Relaxed structures: GeSb4Te4

In GeSb4Te4, one Sb atom in 16 (6-fold site) was replaced by Sn, Pb or Bi. All runs used one cell of 36 atoms, in which the atoms and the lattice relaxed.

GeSb4Te4 (P-3m1), relaxed in PBE (VASP):
{"group": "P-3m1", "cell": {"a": 4.33, "c": 17.578}, "sites": [["Ge", "1a", 0, 0, 0], ["Sb", "2d", "1/3", "2/3", 0.4556], ["Sb", "2d", "1/3", "2/3", 0.7899], ["Te", "2c", 0, 0, 0.3073], ["Te", "2d", "1/3", "2/3", 0.096]]}

Sn substituting for Sb (6-fold site) in GeSb4Te4 (P-3m1), 1 in 16, relaxed in PBE (VASP):
{"group": "P3m1", "cell": {"a": 8.632, "c": 17.637}, "sites": [["Ge", "1c", "2/3", "1/3", 0.9933], ["Ge", "3d", 0.1663, 0.3326, 0.0007], ["Sb", "1a", 0, 0, 0.455], ["Sb", "1b", "1/3", "2/3", 0.2061], ["Sb", "1b", "1/3", "2/3", 0.5445], ["Sb", "3d", 0.0011, 0.5005, 0.4554], ["Sb", "3d", 0.0034, 0.5017, 0.7871], ["Sb", "3d", 0.3333, 0.1666, 0.5435], ["Sb", "3d", 0.3334, 0.1667, 0.2122], ["Sn", "1a", 0, 0, 0.7897], ["Te", "1a", 0, 0, 0.0977], ["Te", "1b", "1/3", "2/3", 0.9039], ["Te", "1c", "2/3", "1/3", 0.3103], ["Te", "1c", "2/3", "1/3", 0.6914], ["Te", "3d", 0.0012, 0.5006, 0.0981], ["Te", "3d", 0.1673, 0.3346, 0.3087], ["Te", "3d", 0.1678, 0.3357, 0.6908], ["Te", "3d", 0.3361, 0.1681, 0.9062]]}

Pb substituting for Sb (6-fold site) in GeSb4Te4 (P-3m1), 1 in 16, relaxed in PBE (VASP):
{"group": "P3m1", "cell": {"a": 8.647, "c": 17.654}, "sites": [["Ge", "1c", "2/3", "1/3", 0.998], ["Ge", "3d", 0.1658, 0.3316, 0.0003], ["Pb", "1a", 0, 0, 0.7908], ["Sb", "1a", 0, 0, 0.4551], ["Sb", "1b", "1/3", "2/3", 0.2081], ["Sb", "1b", "1/3", "2/3", 0.5429], ["Sb", "3d", 0.0005, 0.5002, 0.4545], ["Sb", "3d", 0.0049, 0.5025, 0.7862], ["Sb", "3d", 0.3336, 0.1668, 0.2118], ["Sb", "3d", 0.3339, 0.1669, 0.5429], ["Te", "1a", 0, 0, 0.0977], ["Te", "1b", "1/3", "2/3", 0.9038], ["Te", "1c", "2/3", "1/3", 0.3097], ["Te", "1c", "2/3", "1/3", 0.6914], ["Te", "3d", 0.0023, 0.5011, 0.0991], ["Te", "3d", 0.1668, 0.3336, 0.3088], ["Te", "3d", 0.1709, 0.3418, 0.6891], ["Te", "3d", 0.34, 0.17, 0.9082]]}

Bi substituting for Sb (6-fold site) in GeSb4Te4 (P-3m1), 1 in 16, relaxed in PBE (VASP):
{"group": "P3m1", "cell": {"a": 8.678, "c": 17.604}, "sites": [["Bi", "1a", 0, 0, 0.7923], ["Ge", "1c", "2/3", "1/3", 0.0066], ["Ge", "3d", 0.166, 0.332, 0.999], ["Sb", "1a", 0, 0, 0.4557], ["Sb", "1b", "1/3", "2/3", 0.2129], ["Sb", "1b", "1/3", "2/3", 0.5421], ["Sb", "3d", 0.0016, 0.5008, 0.7889], ["Sb", "3d", 0.3337, 0.1668, 0.2095], ["Sb", "3d", 0.3339, 0.167, 0.5435], ["Sb", "3d", 0.5004, 0.0008, 0.4545], ["Te", "1a", 0, 0, 0.096], ["Te", "1b", "1/3", "2/3", 0.904], ["Te", "1c", "2/3", "1/3", 0.3065], ["Te", "1c", "2/3", "1/3", 0.6929], ["Te", "3d", 0.001, 0.5005, 0.097], ["Te", "3d", 0.1661, 0.3322, 0.3074], ["Te", "3d", 0.1697, 0.3394, 0.6916], ["Te", "3d", 0.3367, 0.1683, 0.9057]]}
